Relaxed structures: BaFeAl3

One point defect at a time was put into BaFeAl3: Al-on-Fe antisite; C interstitial. The perfect cell has 35 atoms. Its lattice was held, and the atoms relaxed.

BaFeAl3 (Pm-3m), relaxed in r2SCAN:
{"group": "Pm-3m", "cell": {"a": 4.686}, "sites": [["Al", "3c", 0, 0.5, 0.5], ["Ba", "1a", 0, 0, 0], ["Fe", "1b", 0.5, 0.5, 0.5]]}

BaFeAl3 (Pm-3m), relaxed in PBEsol:
{"group": "Pm-3m", "cell": {"a": 4.649}, "sites": [["Al", "3c", 0, 0.5, 0.5], ["Ba", "1a", 0, 0, 0], ["Fe", "1b", 0.5, 0.5, 0.5]]}

A neutral Al-on-Fe antisite in BaFeAl3 (Pm-3m), 35-atom cell, relaxed in r2SCAN:
{"group": "R-3", "cell": {"a": 17.533, "c": 8.116}, "sites": [["Al", "3b", 0, 0, 0.5], ["Al", "9e", 0, 0.5, 0], ["Al", "18f", 0.0278, 0.1344, 0.3232], ["Al", "18f", 0.0287, 0.6234, 0.3424], ["Al", "18f", 0.0694, 0.8541, 0.9991], ["Ba", "3a", 0, 0, 0], ["Ba", "18f", 0.0477, 0.237, 0.6672], ["Fe", "18f", 0.0527, 0.2466, 0.151]]}

A neutral Al-on-Fe antisite in BaFeAl3 (Pm-3m), 35-atom cell, relaxed in PBEsol:
{"group": "R-3", "cell": {"a": 17.394, "c": 8.052}, "sites": [["Al", "3b", 0, 0, 0.5], ["Al", "9e", 0, 0.5, 0], ["Al", "18f", 0.0276, 0.1331, 0.3223], ["Al", "18f", 0.0281, 0.6232, 0.3423], ["Al", "18f", 0.0695, 0.854, 0.9992], ["Ba", "3a", 0, 0, 0], ["Ba", "18f", 0.0479, 0.2373, 0.6669], ["Fe", "18f", 0.0525, 0.246, 0.1519]]}

A neutral C interstitial in BaFeAl3 (Pm-3m), 35-atom cell, relaxed in r2SCAN:
36
Lattice="-4.6859 4.6859 4.6859 0 -9.3717 4.6859 4.6859 0 9.3717" pbc="T T T"
Al -0.036 -2.31 2.333
Al -2.296 2.375 4.564
Ba -0.046 -4.742 4.741
Ba 0.031 0.001 4.675
Fe -2.183 2.486 6.873
Al 0.006 -7.057 7.032
Al -2.383 -4.707 7.032
Fe -2.284 -2.385 6.999
Al 0.048 -2.309 7.049
Fe 2.377 -2.278 7.05
Al -2.302 -0.054 7.002
Al 2.405 0.052 7.002
Al 2.374 -4.603 7.061
C -3.255 1.403 7.953
Al 2.396 -6.971 9.335
Ba 0.02 -4.659 9.343
Al -2.3 -2.35 9.342
Ba -0.02 0.046 9.339
Ba -4.667 -4.684 9.368
Al 2.333 -2.32 9.373
Al -2.32 2.386 9.409
Al 0.13 -6.993 11.655
Fe 2.442 -6.988 11.67
Al 2.355 -4.654 11.665
Al -2.319 -4.566 11.665
Al -0.011 -2.292 11.69
Fe 2.316 -2.317 11.706
Fe -2.344 -2.242 11.684
Al 2.35 0.012 11.698
Al 0.023 2.392 11.686
Al 2.33 -7.045 13.991
Ba 0.011 -4.674 13.995
Al 2.337 -2.321 14.038
Ba 0.045 0.059 14.075
Fe 2.358 -7.034 16.311
Al 0.075 -2.372 16.352

A neutral C interstitial in BaFeAl3 (Pm-3m), 35-atom cell, relaxed in PBEsol:
36
Lattice="-4.6487 4.6487 4.6487 0 -9.2973 4.6487 4.6487 0 9.2973" pbc="T T T"
Al -0.049 -2.28 2.298
Al -2.272 2.361 4.536
Ba 0.035 0 4.628
Ba -0.049 -4.709 4.703
Fe -2.185 2.448 6.838
Fe -2.266 -2.368 6.942
Al -2.271 -0.066 6.927
Al 0.005 -6.991 6.978
Al -2.347 -4.672 6.976
Al 2.349 -4.57 6.99
Al 0.049 -2.301 6.976
Fe 2.36 -2.259 6.995
Al 2.379 0.052 6.95
C -3.233 1.388 7.893
Al 2.369 -6.923 9.263
Ba -4.627 -4.638 9.289
Ba 0.027 -4.614 9.267
Al -2.291 -2.325 9.267
Al 2.321 -2.291 9.298
Ba -0.022 0.042 9.261
Al -2.285 2.381 9.346
Al 0.122 -6.928 11.557
Fe 2.416 -6.934 11.58
Al 2.338 -4.616 11.584
Al -2.285 -4.535 11.568
Al -0.011 -2.277 11.598
Fe 2.295 -2.297 11.61
Fe -2.325 -2.23 11.592
Al 2.322 0.012 11.6
Al 0.023 2.364 11.6
Al 2.312 -6.989 13.887
Ba 0.018 -4.63 13.896
Al 2.33 -2.311 13.924
Ba 0.038 0.051 13.961
Fe 2.336 -6.981 16.191
Al 0.072 -2.339 16.233
